Sr4SbBr5 (C2/m)

The starting structure is a calculated one from the Alexandria database (agm006063808).

How was it computed?
The geometry is from r2SCAN (our DFT code, 500 eV cutoff) under symmetry constraints. Values from the hybrid HSE06 (our DFT code) and PBEsol (our DFT code) follow a separate relaxation.

Computing times, on virtual CPUs of a shared Intel Xeon server
Method | k-points | One run
r2SCAN (our DFT code) | 6×3×6 | 1.7 min on 2 CPUs
r2SCAN (VASP) | 6×3×6 | not given
PBEsol (our DFT code) | 6×3×6 | 1.8 min on 1 CPU
r2SCAN+SOC (our DFT code) | 6×3×6 | 3 min on 2 CPUs
HSE06 (our DFT code) | 6×3×6 | 98 s on 6 CPUs
HISS (our DFT code) | 4×2×4 | 2 min on 2 CPUs
One run is the wall time to compute the 10-atom cell from scratch, at fixed geometry with those k-points, plus any analysis of its bands, orbitals and charges, which differs between methods. Semilocal runs correct the energies, forces and stresses of HISS (our DFT code) for a coarse k-mesh, and a single run's time leaves them out.

Spin-orbit coupling is left out of the properties listed below, though the crystal holds Sb. The formation energy's elemental references include the Br2 molecule.

Where are the atoms?
The crystal is monoclinic (C2/m). Its primitive cell in POSCAR format:
Sr4SbBr5
1.0
0 4.6481 0
-2.7454 0 8.5096
9.8114 -2.324 -0.1166
Br Sr Sb
5 4 1
Direct
0 0.5 0
0.3313 0.1185 0.6627
0.6687 0.8815 0.3373
0.329 0.6463 0.6579
0.671 0.3537 0.3421
0.1732 0.1311 0.3465
0.8268 0.8689 0.6535
0.4969 0.7489 0.9939
0.5031 0.2511 0.0061
0 0 0

What is known of its stability?
At 0 K, PBEsol finds no imaginary vibration at the zone centre.

What does the calculation predict?
Property | r2SCAN | HSE06 | PBEsol
Band gap (eV) | 1.82 | 2.22 | 1.38
Formation energy (eV/atom) | −2.228 | −2.091 | −1.981
Volume per atom (Å³) | 38.66 | 39.44 | 37.15
Bulk modulus (GPa) | n/a | n/a | 14
Harmonic-mean electron mass (m_e) | 0.472 | n/a | 0.439
Harmonic-mean hole mass (m_e) | 0.64 | n/a | 0.52

In r2SCAN the gap is nearly direct; the valence edge is mainly Sb p; the conduction edge is mainly Sr d. Local-orbital optB88-vdW in the program CP2K disagrees on the harmonic-mean electron mass, giving 0.293 m_e. The machine-learned potential PET-OMat-S+D3(BJ) has no result, as it relaxes the parent to another structure.